Relaxed structures: Co4GeSi3

In Co4GeSi3, every Co atom was replaced by Ni, Ru or Pd. Each began in the structure of Co4GeSi3, and the atoms and the lattice relaxed within its symmetry.

Pd4GeSi3 (R3), held on the lattice of Co4GeSi3, relaxed in PBEsol (VASP):
{"group": "R3", "cell": {"a": 6.256, "c": 7.713}, "sites": [["Ge", "3a", 0, 0, 0.6513], ["Pd", "3a", 0, 0, 0.3398], ["Pd", "9b", 0.101, 0.7018, 0.5546], ["Si", "9b", 0.0374, 0.2703, 0.115]]}
